Trigonal TaMoCO from first principles

This crystal was derived from TaMoCN (P3m1; itself made from TaN by substitution) by replacing N by O.

We optimised the atoms and lattice with plane-wave PBEsol, keeping the symmetry.

Computing times, on virtual CPUs of a shared Intel Xeon (Granite Rapids) server
Method | k-points | One run
PBEsol | 14×14×6 | 33 s on 1 CPU
r2SCAN | 14×14×6 | 19 s on 1 CPU
One run is the wall time to compute the 4-atom cell from scratch, at fixed geometry with those k-points, plus any analysis of its bands, orbitals and charges, which differs between methods.

In a related crystal, the Drude plasma energy (mean over directions) still moved with a finer grid through the Fermi surface. The formation energy's elemental references include diamond-cubic C. The plasma energy is the unscreened one, from the bands' slopes on the Fermi surface, which was sampled on a fine grid of its own, and not on the k-mesh. It is not the plasmon's energy, which is shifted by transitions between bands. Among metals that have been measured, Drude fits to optical data mostly come within 10% of such values for simple and noble metals. They are up to about 40% lower for transition metals and their compounds, and lower still for strongly correlated ones. The mean over directions is a root mean square, and can be far from the value in any one direction: here the values in the basal plane and along c differ by a factor of up to 2.2. Spin-orbit coupling can matter with Ta: in tests on metals with 5d elements, it lowered the plasma energy by 5% typically and 17% at most. The resistivity is only the part that phonons cause in a perfect, ordered crystal, by the Boltzmann equation with harmonic phonons and no thermal expansion. In tests, half of 39 compounds measured 1.2 to 2 times PBEsol's, in part from their defects. A third measured more, carbides often several times as much, and a few somewhat less. Oxides are less sure: PBEsol's is a quarter of a clean crystal's in IrO₂, and too high in RuO₂. Spin-orbit coupling is left out, and can matter with Ta: in tests with Ta, W, Re, Ir and Pt, leaving it out put the resistivity 4 to 36% low. With a mean free path under about 3 nm a real metal's resistivity begins to saturate. That is left out, and may be why PBEsol puts titanium's and vanadium's about 25% high. The mean over directions is the inverse of the mean conductivity, and is near a polycrystal's value.

Formation energy (eV/atom): PBEsol gives −0.851
Volume per atom (Å³): PBEsol gives 10.70
Resistivity from phonons at 300 K (mean over directions), in μΩ cm: PBEsol gives 65.3
Drude plasma energy (mean over directions), in eV: PBEsol gives 4.78

It has no band gap in PBEsol, and the states at the Fermi level are mainly Mo d and Ta d.

At 0 K, PBEsol finds no imaginary vibration in a supercell of 72 atoms, though r2SCAN in a DFT program finds an imaginary vibration in a supercell of 128 atoms, which may only come from too few k-points.

data_TaMoCO
_symmetry_space_group_name_H-M 'P3m1'
_symmetry_Int_Tables_number 156
_cell_length_a 2.881
_cell_length_b 2.881
_cell_length_c 5.955
_cell_angle_alpha 90
_cell_angle_beta 90
_cell_angle_gamma 120
loop_
_atom_site_label
_atom_site_fract_x
_atom_site_fract_y
_atom_site_fract_z
C1 0 0 0.744
O1 0.6667 0.3333 0.2383
Mo1 0.3333 0.6667 0.5243
Ta1 0.3333 0.6667 0.9934